Relaxed structures: Ga6Te3SeS2

Sheets with different numbers of layers were taken from layered Ga6Te3SeS2, stacked as in the bulk. Each sheet stands free in vacuum, and its atoms and in-plane lattice relaxed.

Ga6Te3SeS2 (Cm), relaxed in rVV10:
{"group": "Cm", "cell": {"a": 17.324, "b": 3.97, "c": 10.072, "beta": 104.08}, "sites": [["Ga", "2a", 0.0735, 0.5, 0.0921], ["Ga", "2a", 0.1325, 0, 0.4163], ["Ga", "2a", 0.2389, 0, 0.2926], ["Ga", "2a", 0.2562, 0.5, 0.7043], ["Ga", "2a", 0.3557, 0.5, 0.5669], ["Ga", "2a", 0.4444, 0, 0.9188], ["S", "2a", 0.0543, 0.5, 0.3219], ["S", "2a", 0.1542, 0, 0.0677], ["Se", "2a", 0.3322, 0.5, 0.3119], ["Te", "2a", 0.1501, 0, 0.6895], ["Te", "2a", 0.3481, 0.5, 0.9627], ["Te", "2a", 0.46, 0, 0.6551]]}

A sheet of Ga6Te3SeS2 (Cm), 1 layer, relaxed in r2SCAN+D3(BJ):
12
Lattice="3.8784 0 0 -1.9392 11.2313 0 0 0 18.4247" pbc="T T F"
Se 0 6.157 6.533
Te 1.939 2.64 7.161
S 1.939 9.397 7.366
Ga 1.939 7.1 7.739
Ga 0 4.203 8.028
Ga 0 9.947 8.68
Ga 1.939 1.049 9.309
Ga 1.939 7.229 10.139
Ga 0 4.208 10.46
S 0 8.564 10.589
Te 0 1.615 11.008
Te 1.939 5.279 11.898

A sheet of Ga6Te3SeS2 (Cm), 1 layer, relaxed in rVV10:
12
Lattice="3.9542 0 0 -1.9771 11.4514 0 0 0 18.4247" pbc="T T F"
Se 0 6.28 6.489
Te 1.977 2.677 7.116
S 1.977 9.593 7.323
Ga 1.977 7.258 7.716
Ga 0 4.27 8
Ga 0 10.144 8.673
Ga 1.977 1.065 9.32
Ga 1.977 7.383 10.164
Ga 0 4.277 10.482
S 0 8.746 10.629
Te 0 1.635 11.057
Te 1.977 5.38 11.943

A sheet of Ga6Te3SeS2 (Cm), 2 layers, relaxed in r2SCAN+D3(BJ):
24
Lattice="3.8797 0 0 -1.9399 11.2592 0 0 0 25.8391" pbc="T T F"
Se 0 6.237 6.521
Te 1.94 2.677 7.11
S 1.94 9.465 7.376
Ga 1.94 7.167 7.744
Ga 0 4.247 7.964
Ga 0 10.015 8.688
Ga 1.94 1.1 9.274
Ga 1.94 7.298 10.146
Ga 0 4.258 10.388
S 0 8.635 10.607
Te 0 1.682 10.964
Te 1.94 5.292 11.835
Se 1.94 10.65 13.966
Te 0 7.204 14.648
S 1.94 2.657 14.773
Ga 1.94 0.356 15.149
Ga 1.94 8.752 15.516
Ga 0 3.223 16.089
Ga 0 5.559 16.748
Ga 1.94 0.49 17.553
Ga 1.94 8.731 17.94
S 0 1.831 17.991
Te 1.94 6.122 18.451
Te 0 9.828 19.355

A sheet of Ga6Te3SeS2 (Cm), 2 layers, relaxed in rVV10:
24
Lattice="3.9626 0 0 -1.9813 11.5077 0 0 0 25.8391" pbc="T T F"
Se 0 6.385 6.565
Te 1.981 2.72 7.131
S 1.981 9.683 7.428
Ga 1.981 7.346 7.814
Ga 0 4.323 8
Ga 0 10.237 8.773
Ga 1.981 1.121 9.354
Ga 1.981 7.472 10.267
Ga 0 4.338 10.472
S 0 8.841 10.747
Te 0 1.716 11.078
Te 1.981 5.388 11.952
Se 1.981 10.874 13.836
Te 0 7.363 14.537
S 1.981 2.724 14.637
Ga 1.981 0.38 15.035
Ga 1.981 8.938 15.424
Ga 0 3.298 15.996
Ga 0 5.678 16.679
Ga 1.981 0.511 17.489
S 0 1.883 17.939
Ga 1.981 8.91 17.896
Te 1.981 6.243 18.422
Te 0 10.051 19.325
